Relaxed structures: Co4PtNi3

One point defect at a time was put into Co4PtNi3: Pt-on-Co antisite (site 1 of 2); Co vacancy (site 2 of 2). The perfect cell has 32 atoms. Its lattice was held, and the atoms relaxed.

Co4PtNi3 (Pmma), spin-polarized, relaxed in r2SCAN:
{"group": "Pmma", "cell": {"a": 8.189, "b": 5.0, "c": 4.443}, "sites": [["Co", "4g", 0, 0.2401, 0], ["Co", "4k", 0.25, 0.2401, 0.3111], ["Ni", "2c", 0, 0, 0.5], ["Ni", "2e", 0.25, 0, 0.8136], ["Ni", "2f", 0.25, 0.5, 0.8332], ["Pt", "2d", 0, 0.5, 0.5]]}

Co4PtNi3 (Pmma), spin-polarized, relaxed in PBEsol:
{"group": "Pmma", "cell": {"a": 8.143, "b": 4.987, "c": 4.37}, "sites": [["Co", "4g", 0, 0.2375, 0], ["Co", "4k", 0.25, 0.2393, 0.3193], ["Ni", "2c", 0, 0, 0.5], ["Ni", "2e", 0.25, 0, 0.8231], ["Ni", "2f", 0.25, 0.5, 0.8399], ["Pt", "2d", 0, 0.5, 0.5]]}

A neutral Pt-on-Co antisite (site 1 of 2) in Co4PtNi3 (Pmma), 32-atom cell, spin-polarized, relaxed in r2SCAN:
32
Lattice="0 4.9996 4.4426 0 -4.9996 4.4426 8.1894 0 0" pbc="T T T"
Ni 2.009 -0.019 0.839
Co 6.146 -1.185 1.385
Co 6.188 1.209 1.422
Pt 8.181 -2.49 2.214
Ni 0.001 0.004 2.232
Ni 4.097 0.005 2.269
Pt 4.099 2.527 2.262
Co 2.041 -1.199 3.06
Co 2.042 1.199 3.061
Ni 6.149 -0.001 3.624
Ni 6.158 -2.496 3.692
Ni 6.154 2.492 3.713
Co 0 -3.8 4.443
Pt 4.095 -3.824 4.443
Co 0 -1.2 4.443
Co 4.095 -1.169 4.443
Co 0 1.201 4.443
Co 4.095 1.195 4.443
Co 4.095 3.708 4.443
Co 0 3.797 4.443
Ni 2.032 -2.496 5.193
Ni 2.036 2.492 5.172
Ni 2.041 -0.001 5.261
Co 6.149 -1.199 5.825
Co 6.147 1.199 5.824
Ni 4.092 0.005 6.617
Pt 4.09 2.527 6.623
Pt 0.008 -2.49 6.672
Ni 8.188 0.004 6.654
Co 2.043 -1.185 7.5
Co 2.002 1.209 7.464
Ni 6.181 -0.019 8.046

A neutral Pt-on-Co antisite (site 1 of 2) in Co4PtNi3 (Pmma), 32-atom cell, spin-polarized, relaxed in PBEsol:
32
Lattice="0 4.987 4.3703 0 -4.987 4.3703 8.1428 0 0" pbc="T T T"
Ni 1.994 -0.026 0.786
Co 6.112 -1.177 1.397
Co 6.148 1.201 1.43
Ni 0 0.003 2.195
Ni 4.073 0 2.238
Pt 0.004 2.502 2.194
Pt 4.075 2.521 2.234
Co 2.032 -1.193 2.976
Co 2.033 1.194 2.973
Ni 6.112 0.001 3.608
Ni 6.131 -2.481 3.656
Ni 6.119 2.483 3.681
Co 0 -3.8 4.37
Pt 4.071 -3.807 4.37
Co 0 -1.187 4.37
Co 4.071 -1.17 4.37
Co 0 1.183 4.37
Co 4.071 1.186 4.37
Co 4.071 3.716 4.37
Co 0 3.797 4.37
Ni 2.012 -2.481 5.084
Ni 2.031 0.001 5.133
Ni 2.024 2.483 5.059
Co 6.111 -1.193 5.765
Co 6.11 1.194 5.768
Ni 0 0.003 6.546
Ni 4.069 0 6.502
Pt 4.068 2.521 6.507
Pt 8.138 2.502 6.547
Co 2.031 -1.177 7.344
Co 1.995 1.201 7.311
Ni 6.149 -0.026 7.955

A neutral Co vacancy (site 2 of 2) in Co4PtNi3 (Pmma), 32-atom cell, spin-polarized, relaxed in r2SCAN:
31
Lattice="0 4.9996 4.4426 0 -4.9996 4.4426 8.1894 0 0" pbc="T T T"
Ni 2.047 -0.013 0.816
Co 6.142 -1.132 1.379
Pt 4.098 -2.506 2.226
Pt 8.186 -2.506 2.226
Ni 0.01 -0.006 2.221
Ni 4.084 -0.006 2.221
Pt 4.146 2.48 2.203
Pt 8.138 2.48 2.203
Co 2.047 1.202 3.039
Co 2.047 -1.207 3.052
Ni 6.142 0.03 3.605
Ni 6.142 -2.481 3.729
Ni 6.142 2.524 3.738
Co 4.104 -1.2 4.445
Co 8.18 -1.2 4.445
Co 4.1 1.19 4.421
Co 8.184 1.19 4.421
Co 4.105 3.806 4.447
Co 8.179 3.806 4.447
Co 4.111 -3.812 4.455
Co 8.173 -3.812 4.455
Ni 2.047 -2.51 5.19
Ni 2.047 2.488 5.179
Ni 2.047 -0.001 5.257
Co 6.142 -1.166 5.817
Co 6.142 1.224 5.835
Ni 0.007 -0.005 6.669
Ni 4.088 -0.005 6.669
Co 2.047 -1.24 7.462
Co 2.047 1.185 7.526
Ni 6.142 0.007 8.062

A neutral Co vacancy (site 2 of 2) in Co4PtNi3 (Pmma), 32-atom cell, spin-polarized, relaxed in PBEsol:
31
Lattice="0 4.987 4.3703 0 -4.987 4.3703 8.1428 0 0" pbc="T T T"
Ni 2.036 -0.013 0.771
Co 6.107 -1.16 1.397
Pt 4.075 -2.494 2.191
Pt 8.139 -2.494 2.191
Ni 0 -0.003 2.184
Ni 4.071 -0.003 2.184
Pt 4.119 2.473 2.168
Pt 8.095 2.473 2.168
Co 2.036 -1.192 2.974
Co 2.036 1.201 2.963
Ni 6.107 0.023 3.581
Ni 6.107 -2.485 3.694
Ni 6.107 2.512 3.696
Co 4.078 -3.804 4.376
Co 8.136 -3.804 4.376
Co 4.08 -1.192 4.372
Co 8.134 -1.192 4.372
Co 4.077 1.187 4.353
Co 8.138 1.187 4.353
Co 4.08 3.807 4.374
Co 8.134 3.807 4.374
Ni 2.036 -2.496 5.081
Ni 2.036 0.005 5.14
Ni 2.036 2.484 5.071
Co 6.107 -1.168 5.76
Co 6.107 1.211 5.774
Ni 0.003 -0.007 6.558
Ni 4.068 -0.007 6.558
Co 2.036 -1.236 7.316
Co 2.036 1.181 7.374
Ni 6.107 0.004 7.972
